Trigonal PtCoCu2 from first principles

This crystal was built from IrCoCu2 (R3m; itself made from Ir by substitution) by replacing Ir by Pt.

Method
VASP relaxed the cell in PBEsol, with PBE PAW potentials (Co, Cu, Pt), a 500 eV cutoff, Gaussian smearing of 0.1 eV. That geometry also served for r2SCAN (our DFT code). A copy was also relaxed with the machine-learned potential MACE-MPA-0.

Computing times, on virtual CPUs of a shared Intel Xeon (Granite Rapids) server
Method | k-points | One run
PBEsol (VASP) | 17×17×17 | not given
r2SCAN (our DFT code) | 17×17×17 | 2.9 min on 4 CPUs
MACE-MPA-0 | n/a | under 1 s on 1 CPU
One run is the wall time to compute the 4-atom cell from scratch, at fixed geometry with those k-points, plus any analysis of its bands, orbitals and charges, which differs between methods.

The density of states is a broadened average over interpolated bands, and can be 20% or more from the value at the Fermi level itself. The Fermi velocity is from interpolated bands, which at times puts it 10 to 20% too low. Bulk PtCoCu2 was computed with parallel spins. At its relaxed geometry under PBEsol, one antiparallel start ends about 190 meV per magnetic atom higher, and no other order was tried.

Properties
Property | PBEsol | MACE-MPA-0 | r2SCAN
Formation energy (eV/atom) | 0.040 | 0.022 | n/a
Spin moment per atom (μB) | 0.46 | n/a | 0.53
Volume per atom (Å³) | 12.34 | 13.03 | n/a
Bulk modulus (GPa) | n/a | 170 | n/a
Density of states at E_F (states/eV per atom) | 0.80 | n/a | 0.60
Mean Fermi velocity (10⁵ m/s) | 3.8 | n/a | 4.8

It has no band gap in PBEsol, and the states at the Fermi level are mainly Co d and Pt d.

Stability
At 0 K, MACE-MPA-0 finds no imaginary vibration in a supercell of 64 atoms. In PBEsol it is unstable against its elements.

Structure
The crystal is trigonal (R3m). Its primitive cell in POSCAR format:
PtCoCu2
1.0
-1.3094 2.268 0
1.3094 2.268 0
-1.3094 -0.756 -8.3116
Co Cu Pt
1 2 1
Direct
0.7532 0.4936 0.7404
0.2462 0.5077 0.2615
0.4994 0.0012 0.5019
0.0012 0.9975 0.9963